Ba2BiPO6 (Fm-3m)

This crystal was modelled from BaBiO3 (R-3) by replacing 50% of the Bi by Sb in an ordered pattern, then replacing Sb by P.

How was it computed?
Structure relaxed by PBEsol in the program VASP. Relaxed separately: the hybrid HSE06 (VASP) and the machine-learned potential MACE-MPA-0.

Computing times, on virtual CPUs of a shared Intel Xeon server
Method | k-points | One run
PBEsol (VASP) | 6×6×6 | 2.6 min on 1 CPU
r2SCAN (VASP) | 6×6×6 | 3 min on 2 CPUs
rMS-RPBEl (VASP) | 6×6×6 | 3 min on 2 CPUs
DD-PBE0 (VASP) | 3×3×3 | 3.1 min on 6 CPUs
HSE06 (VASP) | 3×3×3 | 3 min on 16 CPUs
MACE-MPA-0 | n/a | under 1 s on 1 CPU
One run is the wall time to compute the 10-atom cell from scratch, at fixed geometry with those k-points, plus any analysis of its bands, orbitals and charges, which differs between methods. One run of DD-PBE0 (VASP) leaves out the run for its permittivity. Semilocal runs correct the energies, forces and stresses of HSE06 (VASP) for a coarse k-mesh, and a single run's time leaves them out.

Spin-orbit coupling is left out of the properties listed below, though the crystal holds Bi. The formation energy's elemental references include orthorhombic P. A static permittivity above about 25 can be sensitive to the pseudopotential for Ba. Programs then differ by 10 to 40%, and two that agree can share an error. The HSE06 k-mesh is coarse, which can put its gap about 0.05 eV off.

Where are the atoms?
The crystal is cubic (Fm-3m). Its primitive cell in JSON:
{"lattice_angstrom": [[0.0, -3.3151, 4.6887], [2.871, 1.6575, 4.6887], [-2.871, 1.6575, 4.6887]], "species": ["O", "O", "O", "O", "O", "O", "Ba", "Ba", "P", "Bi"], "fractional": [[0.7848, 0.2152, 0.2152], [0.2152, 0.7848, 0.7848], [0.2152, 0.7848, 0.2152], [0.7848, 0.2152, 0.7848], [0.2152, 0.2152, 0.7848], [0.7848, 0.7848, 0.2152], [0.25, 0.25, 0.25], [0.75, 0.75, 0.75], [0.0, 0.0, 0.0], [0.5, 0.5, 0.5]]}

What does the calculation predict?
Property | PBEsol | HSE06 | MACE-MPA-0
Band gap (eV) | 2.65 | 3.91 | n/a
Formation energy (eV/atom) | −2.284 | −2.196 | −2.207
Volume per atom (Å³) | 13.39 | 13.42 | 14.07
Mean static permittivity | 49.1 | n/a | n/a

In PBEsol the gap is indirect; the valence edge is mainly O p; the conduction edge is mainly Bi p and P s.

What is known of its stability?
At 0 K, PBEsol finds no imaginary vibration at the zone centre.